Relaxed structures: LaCuO2

Hydrostatic pressure was applied to LaCuO2. The atoms and the lattice relaxed at each pressure.

LaCuO2 (R-3m), relaxed in PBE+U (SIESTA):
{"group": "R-3m", "cell": {"a": 3.864, "c": 17.301}, "sites": [["Cu", "3a", 0, 0, 0], ["La", "3b", 0, 0, 0.5], ["O", "6c", 0, 0, 0.1066]]}

LaCuO2 (R-3m), at 4 GPa, relaxed in r2SCAN (VASP):
{"group": "R-3m", "cell": {"a": 3.795, "c": 16.811}, "sites": [["Cu", "3a", 0, 0, 0], ["La", "3b", 0, 0, 0.5], ["O", "6c", 0, 0, 0.1064]]}

LaCuO2 (R-3m), at 4 GPa, relaxed in PBEsol (VASP):
{"group": "R-3m", "cell": {"a": 3.769, "c": 16.675}, "sites": [["Cu", "3a", 0, 0, 0], ["La", "3b", 0, 0, 0.5], ["O", "6c", 0, 0, 0.1068]]}

LaCuO2 (R-3m), at 4 GPa, relaxed in PBE+U (SIESTA):
{"group": "R-3m", "cell": {"a": 3.81, "c": 17.142}, "sites": [["Cu", "3a", 0, 0, 0], ["La", "3b", 0, 0, 0.5], ["O", "6c", 0, 0, 0.1065]]}

LaCuO2 (R-3m), at 8 GPa, relaxed in r2SCAN (VASP):
{"group": "R-3m", "cell": {"a": 3.75, "c": 16.701}, "sites": [["Cu", "3a", 0, 0, 0], ["La", "3b", 0, 0, 0.5], ["O", "6c", 0, 0, 0.1064]]}

LaCuO2 (R-3m), at 8 GPa, relaxed in PBEsol (VASP):
{"group": "R-3m", "cell": {"a": 3.726, "c": 16.563}, "sites": [["Cu", "3a", 0, 0, 0], ["La", "3b", 0, 0, 0.5], ["O", "6c", 0, 0, 0.1067]]}

LaCuO2 (R-3m), at 8 GPa, relaxed in PBE+U (SIESTA):
{"group": "R-3m", "cell": {"a": 3.761, "c": 17.009}, "sites": [["Cu", "3a", 0, 0, 0], ["La", "3b", 0, 0, 0.5], ["O", "6c", 0, 0, 0.1064]]}

LaCuO2 (R-3m), at 16 GPa, relaxed in r2SCAN (VASP):
{"group": "R-3m", "cell": {"a": 3.674, "c": 16.528}, "sites": [["Cu", "3a", 0, 0, 0], ["La", "3b", 0, 0, 0.5], ["O", "6c", 0, 0, 0.1062]]}

LaCuO2 (R-3m), at 16 GPa, relaxed in PBEsol (VASP):
{"group": "R-3m", "cell": {"a": 3.653, "c": 16.383}, "sites": [["Cu", "3a", 0, 0, 0], ["La", "3b", 0, 0, 0.5], ["O", "6c", 0, 0, 0.1066]]}

LaCuO2 (R-3m), at 16 GPa, relaxed in PBE+U (SIESTA):
{"group": "R-3m", "cell": {"a": 3.682, "c": 16.796}, "sites": [["Cu", "3a", 0, 0, 0], ["La", "3b", 0, 0, 0.5], ["O", "6c", 0, 0, 0.1062]]}
